Relaxed structures: Ru5Rh

One point defect at a time was put into Ru5Rh: Ru vacancy (site 1 of 3); N interstitial. The perfect cell has 54 atoms. Its lattice was held, and the atoms relaxed.

Ru5Rh (P-6m2), relaxed in r2SCAN:
{"group": "P-6m2", "cell": {"a": 2.703, "c": 12.827}, "sites": [["Rh", "1f", "2/3", "1/3", 0.5], ["Ru", "1c", "1/3", "2/3", 0], ["Ru", "2h", "1/3", "2/3", 0.3305], ["Ru", "2i", "2/3", "1/3", 0.167]]}

A neutral Ru vacancy (site 1 of 3) in Ru5Rh (P-6m2), 54-atom cell, relaxed in r2SCAN:
{"group": "P-6m2", "cell": {"a": 8.109, "c": 12.827}, "sites": [["Rh", "3k", 0.1108, 0.2215, 0.5], ["Rh", "3k", 0.1113, 0.5557, 0.5], ["Rh", "3k", 0.4439, 0.222, 0.5], ["Ru", "1c", "1/3", "2/3", 0], ["Ru", "1e", "2/3", "1/3", 0], ["Ru", "2g", 0, 0, 0.3296], ["Ru", "2h", "1/3", "2/3", 0.3302], ["Ru", "2i", "2/3", "1/3", 0.3302], ["Ru", "6l", 0.0001, 0.336, 0], ["Ru", "6n", 0.1088, 0.2176, 0.1658], ["Ru", "6n", 0.1116, 0.5558, 0.1671], ["Ru", "6n", 0.4438, 0.2219, 0.1665], ["Ru", "12o", 0.0005, 0.3328, 0.3299]]}

A neutral Ru vacancy (site 1 of 3) in Ru5Rh (P-6m2), 54-atom cell, relaxed in PBEsol:
{"group": "P-6m2", "cell": {"a": 8.071, "c": 12.778}, "sites": [["Rh", "3k", 0.1108, 0.2216, 0.5], ["Rh", "3k", 0.1113, 0.5557, 0.5], ["Rh", "3k", 0.4439, 0.222, 0.5], ["Ru", "1c", "1/3", "2/3", 0], ["Ru", "1e", "2/3", "1/3", 0], ["Ru", "2g", 0, 0, 0.3299], ["Ru", "2h", "1/3", "2/3", 0.3305], ["Ru", "2i", "2/3", "1/3", 0.3305], ["Ru", "6l", 0, 0.3356, 0], ["Ru", "6n", 0.109, 0.2179, 0.1658], ["Ru", "6n", 0.1114, 0.5557, 0.167], ["Ru", "6n", 0.4438, 0.2219, 0.1665], ["Ru", "12o", 0.0005, 0.3329, 0.3302]]}

A neutral N interstitial in Ru5Rh (P-6m2), 54-atom cell, relaxed in r2SCAN:
{"group": "P3m1", "cell": {"a": 8.109, "c": 12.827}, "sites": [["N", "1b", "1/3", "2/3", 0.7385], ["Rh", "3d", 0.222, 0.4441, 0.497], ["Rh", "3d", 0.2227, 0.1114, 0.4976], ["Rh", "3d", 0.5564, 0.1129, 0.4955], ["Ru", "3d", 0.0909, 0.5455, 0.6637], ["Ru", "3d", 0.1083, 0.2167, 0.6669], ["Ru", "3d", 0.1102, 0.5551, 0.0005], ["Ru", "3d", 0.1104, 0.2209, 0.0009], ["Ru", "3d", 0.1106, 0.5553, 0.3289], ["Ru", "3d", 0.1111, 0.2222, 0.3289], ["Ru", "3d", 0.2167, 0.4334, 0.8351], ["Ru", "3d", 0.2218, 0.1109, 0.8317], ["Ru", "3d", 0.222, 0.444, 0.1661], ["Ru", "3d", 0.222, 0.111, 0.1654], ["Ru", "3d", 0.444, 0.222, 0.3281], ["Ru", "3d", 0.4444, 0.2222, 0.6702], ["Ru", "3d", 0.4447, 0.2224, 0], ["Ru", "3d", 0.5558, 0.1116, 0.1659], ["Ru", "3d", 0.5575, 0.115, 0.8343]]}

A neutral N interstitial in Ru5Rh (P-6m2), 54-atom cell, relaxed in PBEsol:
{"group": "P3m1", "cell": {"a": 8.071, "c": 12.778}, "sites": [["N", "1b", "1/3", "2/3", 0.7405], ["Rh", "3d", 0.222, 0.4441, 0.497], ["Rh", "3d", 0.2227, 0.1113, 0.4977], ["Rh", "3d", 0.5564, 0.1129, 0.4956], ["Ru", "3d", 0.0925, 0.5463, 0.6636], ["Ru", "3d", 0.1086, 0.2171, 0.6666], ["Ru", "3d", 0.1102, 0.5551, 0.0005], ["Ru", "3d", 0.1104, 0.2209, 0.0009], ["Ru", "3d", 0.1107, 0.5553, 0.3292], ["Ru", "3d", 0.111, 0.2221, 0.3291], ["Ru", "3d", 0.2168, 0.4335, 0.8352], ["Ru", "3d", 0.2218, 0.1109, 0.8317], ["Ru", "3d", 0.222, 0.444, 0.166], ["Ru", "3d", 0.2221, 0.111, 0.1654], ["Ru", "3d", 0.444, 0.222, 0.3284], ["Ru", "3d", 0.4445, 0.2223, 0.6695], ["Ru", "3d", 0.4447, 0.2224, 0.9998], ["Ru", "3d", 0.5558, 0.1116, 0.1659], ["Ru", "3d", 0.5575, 0.1149, 0.8341]]}
